V3Co3SnGeSi2 (Pm)

This crystal was built from Mo3Co3Ge2Si2 (Pm; itself made from Co3Ge2 by substitution) by replacing 50% of the Ge by Sn in an ordered pattern, then replacing Mo by V.

We optimised the atoms and lattice with plane-wave PBEsol, keeping the symmetry. We then ran r2SCAN on the result. For comparison we relaxed it with the machine-learned potential PET-OMat-S.

Computing times, on virtual CPUs of a shared Intel Xeon (Granite Rapids) server
Method | k-points | One run
PBEsol | 5×8×4 | 1.9 min on 2 CPUs
r2SCAN | 5×8×4 | 2.6 min on 1 CPU
PET-OMat-S | n/a | under 1 s on 1 CPU
One run is the wall time to compute the 10-atom cell from scratch, at fixed geometry with those k-points, plus any analysis of its bands, orbitals and charges, which differs between methods.

An atom moved by 1.0 Å as the cell relaxed, so its bonds may not be those that it was built with. The properties listed below are for a state with no moment on Co.

{"space_group": "Pm (No. 6)", "abc_angstrom": [5.396, 3.823, 6.723], "angles": [90, 94.23, 90], "sites": [["Si", "1b", 0.545, 0.5, 0.8582], ["Si", "1a", 0.5091, 0, 0.3426], ["Co", "1a", 0.8219, 0, 0.5819], ["Co", "1a", 0.4101, 0, 0.013], ["Co", "1b", 0.4628, 0.5, 0.5228], ["Sn", "1a", 0.9372, 0, 0.9589], ["Ge", "1b", 0.024, 0.5, 0.5084], ["V", "1a", 0.3002, 0, 0.6747], ["V", "1b", 0.2424, 0.5, 0.1741], ["V", "1b", 0.7474, 0.5, 0.1987]]}

At 0 K, PET-OMat-S finds no imaginary vibration in a supercell of 80 atoms.

Method | Band gap (eV) | Formation energy (eV/atom) | Volume per atom (Å³) | Bulk modulus (GPa)
PBEsol | 0.07 | −0.318 | 13.83 | n/a
PET-OMat-S | n/a | −0.255 | 14.35 | 138
r2SCAN | 0.18 | n/a | n/a | n/a